Relaxed structures: Ta2Nb3N5

In Ta2Nb3N5, every N atom was replaced by C or P. Each began in the structure of Ta2Nb3N5, and the atoms and the lattice relaxed within its symmetry.

Ta2Nb3C5 (Amm2), held on the lattice of Ta2Nb3N5, relaxed in PBE (Quantum ESPRESSO):
{"group": "Amm2", "cell": {"a": 2.888, "b": 14.781, "c": 5.12}, "sites": [["C", "2a", 0, 0, 0.7312], ["C", "4d", 0, 0.0998, 0.2348], ["C", "4d", 0, 0.1997, 0.7327], ["Nb", "2b", 0.5, 0, 0.0661], ["Nb", "4e", 0.5, 0.2, 0.0672], ["Ta", "4e", 0.5, 0.1002, 0.5666]]}
